Hf2PtS3Se3 (P3m1)

Hf2PtS3Se3 was built from Hf2SnS3Se3 (P3m1; itself made from HfS2 by substitution) by replacing Sn by Pt.

How was it computed?
We optimised the atoms and lattice with plane-wave rVV10 in the DFT code, keeping the symmetry. We then ran the hybrid HSE06 on the result.

Computing times, on virtual CPUs of a shared AMD EPYC server
Method | k-points | One run
rVV10 | 10×10×2 | 55 s on 1 CPU
r2SCAN+rVV10 | 10×10×2 | 46 s on 1 CPU
HSE06 | 6×6×1 | 51 s on 2 CPUs
HISS | 6×6×1 | 65 s on 2 CPUs
One run is the wall time to compute the 9-atom cell from scratch, at fixed geometry with those k-points, plus any analysis of its bands, orbitals and charges, which differs between methods.

Spin-orbit coupling is left out of the properties listed below, though the crystal holds Pt. The formation energy's elemental references include the S8 molecule. The geometry comes from the rVV10 functional, which tends to make lattice constants too large, by up to about 3%.

Where are the atoms?
data_Hf2PtS3Se3
_symmetry_space_group_name_H-M 'P3m1'
_symmetry_Int_Tables_number 156
_cell_length_a 3.706
_cell_length_b 3.706
_cell_length_c 17.341
_cell_angle_alpha 90
_cell_angle_beta 90
_cell_angle_gamma 120
loop_
_atom_site_label
_atom_site_fract_x
_atom_site_fract_y
_atom_site_fract_z
S1 0.6667 0.3333 0.2332
S2 0.3333 0.6667 0.0718
S3 0.6667 0.3333 0.9335
Se1 0.6667 0.3333 0.5844
Se2 0.3333 0.6667 0.4097
Se3 0.3333 0.6667 0.7719
Pt1 0 0 0.0026
Hf1 0 0 0.3146
Hf2 0 0 0.6781

What is known of its stability?
At 0 K, rVV10 finds no imaginary vibration at the zone centre.

What does the calculation predict?
Property | Method and value
Band gap (eV) | rVV10 gives 0.32, HSE06 gives 0.99
Formation energy (eV/atom) | rVV10 gives −1.066
Volume per atom (Å³) | rVV10 gives 22.92
Bulk modulus (GPa) | rVV10 gives 42

In rVV10 the gap is indirect; the valence edge is mainly Se p; the conduction edge is mainly Hf d. The hybrid HISS in a DFT program disagrees on the band gap, giving 1.31 eV.